Relaxed structures: CsClF2

In CsClF2, one Cl atom in 8 was replaced by S or I. All runs used one cell of 32 atoms, in which the atoms and the lattice relaxed.

CsClF2 (R-3m), relaxed in r2SCAN:
{"group": "R-3m", "cell": {"a": 5.012, "c": 16.392}, "sites": [["Cl", "3b", 0, 0, 0.5], ["Cs", "3a", 0, 0, 0], ["F", "6c", 0, 0, 0.386]]}

CsClF2 (R-3m), relaxed in HSE06:
{"group": "R-3m", "cell": {"a": 4.961, "c": 17.46}, "sites": [["Cl", "3b", 0, 0, 0.5], ["Cs", "3a", 0, 0, 0], ["F", "6c", 0, 0, 0.3944]]}

S substituting for Cl in CsClF2 (R-3m), 1 in 8, spin-polarized, relaxed in r2SCAN:
{"group": "R-3m", "cell": {"a": 10.046, "c": 32.506}, "sites": [["Cl", "3b", 0, 0, 0.5], ["Cl", "9d", 0, 0.5, 0.5], ["Cl", "9e", 0, 0.5, 0], ["Cs", "6c", 0, 0, 0.2505], ["Cs", "18h", 0.0006, 0.5003, 0.2498], ["F", "6c", 0, 0, 0.0565], ["F", "6c", 0, 0, 0.4425], ["F", "18h", 0, 0.5, 0.4425], ["F", "18h", 0.0004, 0.5002, 0.0575], ["S", "3a", 0, 0, 0]]}

S substituting for Cl in CsClF2 (R-3m), 1 in 8, spin-polarized, relaxed in PBEsol:
{"group": "R-3m", "cell": {"a": 9.866, "c": 33.632}, "sites": [["Cl", "3b", 0, 0, 0.5], ["Cl", "9d", 0, 0.5, 0.5], ["Cl", "9e", 0, 0.5, 0], ["Cs", "6c", 0, 0, 0.2503], ["Cs", "18h", 0.0006, 0.5003, 0.25], ["F", "6c", 0, 0, 0.0546], ["F", "6c", 0, 0, 0.4446], ["F", "18h", 0.0001, 0.5001, 0.5554], ["F", "18h", 0.0004, 0.5002, 0.0554], ["S", "3a", 0, 0, 0]]}

S substituting for Cl in CsClF2 (R-3m), 1 in 8, spin-polarized, relaxed in HSE06 (doubtful: it relaxed to a cell whose proportions differ from the given one's by over 8%):
{"group": "R-3m", "cell": {"a": 9.93, "c": 34.913}, "sites": [["Cl", "3b", 0, 0, 0.5], ["Cl", "9d", 0, 0.5, 0.5], ["Cl", "9e", 0, 0.5, 0], ["Cs", "6c", 0, 0, 0.2504], ["Cs", "18h", 0.0006, 0.5003, 0.2499], ["F", "6c", 0, 0, 0.0523], ["F", "6c", 0, 0, 0.4472], ["F", "18h", 0.0001, 0.5, 0.4472], ["F", "18h", 0.0005, 0.5003, 0.0528], ["S", "3a", 0, 0, 0]]}

I substituting for Cl in CsClF2 (R-3m), 1 in 8, relaxed in r2SCAN:
{"group": "R-3m", "cell": {"a": 9.953, "c": 33.596}, "sites": [["Cl", "3b", 0, 0, 0.5], ["Cl", "9d", 0, 0.5, 0.5], ["Cl", "9e", 0, 0.5, 0], ["Cs", "6c", 0, 0, 0.2608], ["Cs", "18h", 0.0005, 0.5003, 0.7554], ["F", "6c", 0, 0, 0.0624], ["F", "6c", 0, 0, 0.4445], ["F", "18h", 0.0139, 0.5069, 0.0556], ["F", "18h", 0.0173, 0.5087, 0.4445], ["I", "3a", 0, 0, 0]]}

I substituting for Cl in CsClF2 (R-3m), 1 in 8, relaxed in PBEsol:
{"group": "R-3m", "cell": {"a": 9.793, "c": 34.23}, "sites": [["Cl", "3b", 0, 0, 0.5], ["Cl", "9d", 0, 0.5, 0.5], ["Cl", "9e", 0, 0.5, 0], ["Cs", "6c", 0, 0, 0.2627], ["Cs", "18h", 0.0013, 0.5007, 0.756], ["F", "6c", 0, 0, 0.0614], ["F", "6c", 0, 0, 0.4457], ["F", "18h", 0.0176, 0.5088, 0.0543], ["F", "18h", 0.0222, 0.5111, 0.4458], ["I", "3a", 0, 0, 0]]}

I substituting for Cl in CsClF2 (R-3m), 1 in 8, relaxed in HSE06:
{"group": "R-3m", "cell": {"a": 9.902, "c": 35.396}, "sites": [["Cl", "3a", 0, 0, 0], ["Cl", "9d", 0, 0.5, 0.5], ["Cl", "9e", 0, 0.5, 0], ["Cs", "6c", 0, 0, 0.2423], ["Cs", "18h", 0.0007, 0.5004, 0.7459], ["F", "6c", 0, 0, 0.052], ["F", "6c", 0, 0, 0.4411], ["F", "18h", 0.0124, 0.5062, 0.5521], ["F", "18h", 0.0148, 0.5074, 0.948], ["I", "3b", 0, 0, 0.5]]}
